Orthorhombic AlGa2P2As from first principles

This crystal was derived from InGa2P2As (Imm2; itself made from GaP by substitution) by replacing In by Al.

We optimised the atoms and lattice with plane-wave PBE in VASP, keeping the symmetry. We then ran the hybrid HSE06@PBE (GPAW) and r2SCAN (GPAW) on the result. For comparison we relaxed it with the machine-learned potential PET-MAD-S 1.6.

Computing times, on virtual CPUs of a shared server
Method | k-points | One run
PBE (VASP) | 8×8×8 | not given
r2SCAN (GPAW) | 8×8×8 | 11 min on 4 CPUs
HSE06@PBE (GPAW) | 5×5×5 | 9.3 min on 2 CPUs
PET-MAD-S 1.6 | n/a | under 1 s on 1 CPU
One run is the wall time to compute the 6-atom cell from scratch, at fixed geometry with those k-points, plus any analysis of its bands, orbitals and charges, which differs between methods.

The formation energy's elemental references include orthorhombic P.

Property | Method and value
Band gap (eV) | PBE gives 1.43, HSE06@PBE gives 2.20, r2SCAN gives 1.88
Formation energy (eV/atom) | PBE gives −0.447, PET-MAD-S 1.6 gives −0.552
Volume per atom (Å³) | PBE gives 21.75, PET-MAD-S 1.6 gives 21.14
Bulk modulus (GPa) | PBE gives 73, PET-MAD-S 1.6 gives 73
Shear modulus (GPa) | PBE gives 46, PET-MAD-S 1.6 gives 46
Highest TO phonon at Γ (cm⁻¹) | PBE gives 411, PET-MAD-S 1.6 gives 420

In PBE the gap is direct; the valence edge is mainly P p and As p; the conduction edge is mainly Ga s and P s.

At 0 K, PBE finds no imaginary vibration at the zone centre.

data_AlGa2P2As
_symmetry_space_group_name_H-M 'Imm2'
_symmetry_Int_Tables_number 44
_cell_length_a 3.947
_cell_length_b 3.948
_cell_length_c 16.747
_cell_angle_alpha 90
_cell_angle_beta 90
_cell_angle_gamma 90
loop_
_atom_site_label
_atom_site_fract_x
_atom_site_fract_y
_atom_site_fract_z
P1 0 0.5 0.2516
P2 0.5 0 0.4147
Ga1 0 0 0.9959
Ga2 0 0 0.3334
As1 0.5 0 0.0837
Al1 0 0 0.6708

Al has 2 As at 2.45 and 2 P at 2.39 Å.